Orthorhombic NbVB4 from first principles

This crystal was derived from NbB2 (P6/mmm) by making a 2 + 2 superlattice of Nb and V (11-20) planes.

r2SCAN: meta-GGA DFT (our DFT code), gave the structure
PBEsol: plane-wave DFT (our DFT code), relaxed for itself

Computing times, on virtual CPUs of a shared AMD EPYC server
Method | k-points | One run
r2SCAN (our DFT code) | 11×7×6 | 55 s on 1 CPU
PBEsol (our DFT code) | 11×7×6 | 30 s on 1 CPU
MS2 (GPAW) | 11×7×6 | not given
One run is the wall time to compute the 12-atom cell from scratch, at fixed geometry with those k-points, plus any analysis of its bands, orbitals and charges, which differs between methods.

The resistivity is only the part that phonons cause in a perfect, ordered crystal, by the Boltzmann equation with harmonic phonons and no thermal expansion. In tests, half of 74 compounds measured 1.1 to 2 times r2SCAN's value, or 1.2 to 2.1 times PBEsol's, in part from their defects. A quarter measured more, carbides often several times as much, and a few about a third less than was computed. The mean over directions is the inverse of the mean conductivity, and is near a polycrystal's value.

Property | Method and value
Formation energy (eV/atom) | r2SCAN gives −0.734, PBEsol gives −0.764
Volume per atom (Å³) | r2SCAN gives 8.56, PBEsol gives 8.45
Resistivity from phonons at 300 K (mean over directions), in μΩ cm | r2SCAN gives 16.3, PBEsol gives 13.9
Bulk modulus (GPa) | PBEsol gives 298

It has no band gap in r2SCAN, and the states at the Fermi level are mainly V d and Nb d.

A sample of this composition has been made, with a cell that fits P6/mmm (Holleck, 1967).

At 0 K, r2SCAN finds no imaginary vibration in a supercell of 192 atoms.

The crystal is orthorhombic (Pmma). Its primitive cell in POSCAR format:
NbVB4
1.0
3.1894 0 0
0 5.2842 0
0 0 6.0962
B V Nb
8 2 2
Direct
0.5 0.6679 0.0047
0.5 0.6643 0.4945
0.5 0.1679 0.2453
0.5 0.1643 0.7555
0.5 0.3321 0.0047
0.5 0.3357 0.4945
0.5 0.8321 0.2453
0.5 0.8357 0.7555
0 0 0.0026
0 0.5 0.2474
0 0 0.4978
0 0.5 0.7522